Computed properties of MgSn2GeO4 (I4mm)

This crystal was modelled from MgSn3O4 (I4mm; itself made from SnO by substitution) by replacing 33.3% of the Sn by Ge in an ordered pattern.

r2SCAN+rVV10: meta-GGA DFT (our DFT code), gave the structure
HSE06: hybrid DFT (VASP), at the r2SCAN+rVV10 geometry
rVV10: plane-wave DFT (our DFT code), relaxed for itself

Computing times, on virtual CPUs of a shared AMD EPYC server
Method | k-points | One run
r2SCAN+rVV10 (our DFT code) | 6×6×6 | 45 s on 1 CPU
r2SCAN+rVV10 (VASP) | 6×6×6 | not given
rVV10 (our DFT code) | 6×6×6 | 27 s on 1 CPU
mBJ (VASP) | 6×6×6 | not given
MVS (VASP) | 6×6×6 | not given
revM11 (VASP) | 3×3×3 | not given
HSE06 (VASP) | 3×3×3 | not given
One run is the wall time to compute the 8-atom cell from scratch, at fixed geometry with those k-points, plus any analysis of its bands, orbitals and charges, which differs between methods.

A machine-learned potential finds that this structure, once disturbed, distorts and gains at least 28 meV per atom.

data_MgSn2GeO4
_symmetry_space_group_name_H-M 'I4mm'
_symmetry_Int_Tables_number 107
_cell_length_a 5.262
_cell_length_b 5.262
_cell_length_c 9.126
_cell_angle_alpha 90
_cell_angle_beta 90
_cell_angle_gamma 90
loop_
_atom_site_label
_atom_site_fract_x
_atom_site_fract_y
_atom_site_fract_z
O1 0.2436 0.2436 0.2596
Mg1 0 0 0.8292
Ge1 0 0 0.3639
Sn1 0 0.5 0.1343

At 0 K, r2SCAN+rVV10 finds no imaginary vibration at the zone centre, though rVV10 finds it unstable against strain.

Band gap (eV): r2SCAN+rVV10 gives 1.71, HSE06 gives 2.07, rVV10 gives 1.74
Formation energy (eV/atom): r2SCAN+rVV10 gives −1.603, rVV10 gives −1.610
Volume per atom (Å³): r2SCAN+rVV10 gives 15.80, rVV10 gives 17.09
Harmonic-mean electron mass (m_e): r2SCAN+rVV10 gives 0.807, rVV10 gives 0.403
Harmonic-mean hole mass (m_e): r2SCAN+rVV10 gives 1.40, rVV10 gives 1.92

In r2SCAN+rVV10 the gap is indirect; the conduction edge is mainly Sn p and O p. revM11 typically makes a semiconductor's gap 4.3 eV too wide. The hybrid revM11 in the program VASP disagrees on the band gap, giving 6.67 eV.